Relaxed structures: BaSr3O3

Biaxial strain was applied to BaSr3O3 in the (001) plane. Positive strain is tensile. The atoms and the rest of the lattice relaxed, so that the only stress is the imposed one.

BaSr3O3 (Imm2), -1% biaxial strain in the (001) plane, relaxed in HSE06 (VASP):
{"group": "Imm2", "cell": {"a": 8.07, "b": 8.15, "c": 11.713}, "sites": [["Ba", "4c", 0.2379, 0.5, 0.1329], ["O", "2b", 0, 0.5, 0.5013], ["O", "2b", 0, 0.5, 0.9926], ["O", "8e", 0.2483, 0.259, 0.7539], ["Sr", "4c", 0.2361, 0.5, 0.633], ["Sr", "4d", 0, 0.2647, 0.3689], ["Sr", "4d", 0, 0.2652, 0.8694]]}

BaSr3O3 (Imm2), -1% biaxial strain in the (001) plane, relaxed in PBEsol (VASP):
{"group": "Imm2", "cell": {"a": 7.997, "b": 8.078, "c": 11.627}, "sites": [["Ba", "4c", 0.239, 0.5, 0.1327], ["O", "2b", 0, 0.5, 0.5017], ["O", "2b", 0, 0.5, 0.9933], ["O", "8e", 0.2481, 0.2587, 0.7539], ["Sr", "4c", 0.2358, 0.5, 0.6333], ["Sr", "4d", 0, 0.265, 0.8697], ["Sr", "4d", 0, 0.2664, 0.3681]]}

BaSr3O3 (Imm2), -1% biaxial strain in the (001) plane, relaxed in r2SCAN (VASP):
{"group": "Imm2", "cell": {"a": 8.07, "b": 8.166, "c": 11.737}, "sites": [["Ba", "4c", 0.2384, 0.5, 0.133], ["O", "2b", 0, 0.5, 0.5012], ["O", "2b", 0, 0.5, 0.9924], ["O", "8e", 0.2482, 0.2596, 0.754], ["Sr", "4c", 0.2359, 0.5, 0.6331], ["Sr", "4d", 0, 0.2654, 0.3684], ["Sr", "4d", 0, 0.2654, 0.8695]]}

BaSr3O3 (Imm2), -0.5% biaxial strain in the (001) plane, relaxed in HSE06 (VASP):
{"group": "Imm2", "cell": {"a": 8.11, "b": 8.191, "c": 11.635}, "sites": [["Ba", "4c", 0.2377, 0.5, 0.8782], ["O", "2b", 0, 0.5, 0.0189], ["O", "2b", 0, 0.5, 0.5099], ["O", "8e", 0.2484, 0.259, 0.2573], ["Sr", "4c", 0.2362, 0.5, 0.3781], ["Sr", "4d", 0, 0.2648, 0.6425], ["Sr", "4d", 0, 0.2653, 0.142]]}

BaSr3O3 (Imm2), -0.5% biaxial strain in the (001) plane, relaxed in PBEsol (VASP):
{"group": "Imm2", "cell": {"a": 8.038, "b": 8.119, "c": 11.546}, "sites": [["Ba", "4c", 0.2388, 0.5, 0.1327], ["O", "2b", 0, 0.5, 0.5017], ["O", "2b", 0, 0.5, 0.9931], ["O", "8e", 0.2481, 0.2586, 0.754], ["Sr", "4c", 0.2357, 0.5, 0.6335], ["Sr", "4d", 0, 0.2651, 0.8695], ["Sr", "4d", 0, 0.2666, 0.368]]}

BaSr3O3 (Imm2), -0.5% biaxial strain in the (001) plane, relaxed in r2SCAN (VASP):
{"group": "Imm2", "cell": {"a": 8.111, "b": 8.208, "c": 11.655}, "sites": [["Ba", "4c", 0.2382, 0.5, 0.8781], ["O", "2b", 0, 0.5, 0.019], ["O", "2b", 0, 0.5, 0.51], ["O", "8e", 0.2483, 0.2596, 0.2572], ["Sr", "4c", 0.2359, 0.5, 0.378], ["Sr", "4d", 0, 0.2655, 0.6429], ["Sr", "4d", 0, 0.2655, 0.1419]]}

BaSr3O3 (Imm2), +0.5% biaxial strain in the (001) plane, relaxed in HSE06 (VASP):
{"group": "Imm2", "cell": {"a": 8.192, "b": 8.273, "c": 11.466}, "sites": [["Ba", "4c", 0.2373, 0, 0.8667], ["O", "2a", 0, 0, 0.0082], ["O", "2a", 0, 0, 0.4984], ["O", "8e", 0.2487, 0.2411, 0.2459], ["Sr", "4c", 0.2363, 0, 0.3664], ["Sr", "4d", 0, 0.2347, 0.1313], ["Sr", "4d", 0, 0.2351, 0.6313]]}

BaSr3O3 (Imm2), +0.5% biaxial strain in the (001) plane, relaxed in PBEsol (VASP):
{"group": "Imm2", "cell": {"a": 8.119, "b": 8.2, "c": 11.377}, "sites": [["Ba", "4c", 0.2385, 0.5, 0.8783], ["O", "2b", 0, 0.5, 0.0186], ["O", "2b", 0, 0.5, 0.5094], ["O", "8e", 0.2483, 0.2585, 0.2572], ["Sr", "4c", 0.2357, 0.5, 0.3774], ["Sr", "4d", 0, 0.2652, 0.1421], ["Sr", "4d", 0, 0.2669, 0.6434]]}

BaSr3O3 (Imm2), +0.5% biaxial strain in the (001) plane, relaxed in r2SCAN (VASP):
{"group": "Imm2", "cell": {"a": 8.193, "b": 8.29, "c": 11.481}, "sites": [["Ba", "4c", 0.2377, 0.5, 0.878], ["O", "2b", 0, 0.5, 0.0199], ["O", "2b", 0, 0.5, 0.5096], ["O", "8e", 0.2487, 0.2595, 0.2571], ["Sr", "4c", 0.2361, 0.5, 0.3775], ["Sr", "4d", 0, 0.2655, 0.1425], ["Sr", "4d", 0, 0.2657, 0.6428]]}

BaSr3O3 (Imm2), +1% biaxial strain in the (001) plane, relaxed in HSE06 (VASP):
{"group": "Imm2", "cell": {"a": 8.233, "b": 8.315, "c": 11.376}, "sites": [["Ba", "4c", 0.2372, 0, 0.8667], ["O", "2a", 0, 0, 0.0087], ["O", "2a", 0, 0, 0.4982], ["O", "8e", 0.2489, 0.2412, 0.2459], ["Sr", "4c", 0.2364, 0, 0.3662], ["Sr", "4d", 0, 0.2348, 0.1316], ["Sr", "4d", 0, 0.235, 0.6313]]}

BaSr3O3 (Imm2), +1% biaxial strain in the (001) plane, relaxed in PBEsol (VASP):
{"group": "Imm2", "cell": {"a": 8.159, "b": 8.241, "c": 11.288}, "sites": [["Ba", "4c", 0.2383, 0.5, 0.1329], ["O", "2b", 0, 0.5, 0.5021], ["O", "2b", 0, 0.5, 0.9922], ["O", "8e", 0.2485, 0.2584, 0.7541], ["Sr", "4c", 0.2358, 0.5, 0.6341], ["Sr", "4d", 0, 0.2652, 0.8688], ["Sr", "4d", 0, 0.267, 0.3678]]}

BaSr3O3 (Imm2), +1% biaxial strain in the (001) plane, relaxed in r2SCAN (VASP):
{"group": "Imm2", "cell": {"a": 8.233, "b": 8.331, "c": 11.389}, "sites": [["Ba", "4c", 0.2375, 0, 0.8667], ["O", "2a", 0, 0, 0.0091], ["O", "2a", 0, 0, 0.4982], ["O", "8e", 0.2489, 0.2407, 0.2457], ["Sr", "4c", 0.2362, 0, 0.366], ["Sr", "4d", 0, 0.2342, 0.6315], ["Sr", "4d", 0, 0.2346, 0.1316]]}

BaSr3O3 (Imm2), +1% biaxial strain in the (001) plane, other dimensions held, relaxed in HSE06 (VASP):
{"group": "Imm2", "cell": {"a": 8.233, "b": 8.315, "c": 11.563}, "sites": [["Ba", "4c", 0.2365, 0, 0.8663], ["O", "2a", 0, 0, 0.0082], ["O", "2a", 0, 0, 0.4985], ["O", "8e", 0.2488, 0.241, 0.246], ["Sr", "4c", 0.2355, 0, 0.366], ["Sr", "4d", 0, 0.2335, 0.1318], ["Sr", "4d", 0, 0.2345, 0.6315]]}

BaSr3O3 (Imm2), +1% biaxial strain in the (001) plane, other dimensions held, relaxed in PBEsol (VASP):
{"group": "Imm2", "cell": {"a": 8.159, "b": 8.241, "c": 11.463}, "sites": [["Ba", "4c", 0.2374, 0.5, 0.1332], ["O", "2b", 0, 0.5, 0.502], ["O", "2b", 0, 0.5, 0.9923], ["O", "8e", 0.2485, 0.2584, 0.754], ["Sr", "4c", 0.2349, 0.5, 0.6344], ["Sr", "4d", 0, 0.2662, 0.8685], ["Sr", "4d", 0, 0.2677, 0.3676]]}

BaSr3O3 (Imm2), +1% biaxial strain in the (001) plane, other dimensions held, relaxed in r2SCAN (VASP):
{"group": "Imm2", "cell": {"a": 8.233, "b": 8.331, "c": 11.57}, "sites": [["Ba", "4c", 0.2368, 0, 0.8663], ["O", "2a", 0, 0, 0.0086], ["O", "2a", 0, 0, 0.4984], ["O", "8e", 0.2487, 0.2405, 0.2458], ["Sr", "4c", 0.2353, 0, 0.3659], ["Sr", "4d", 0, 0.2335, 0.1318], ["Sr", "4d", 0, 0.2336, 0.6319]]}
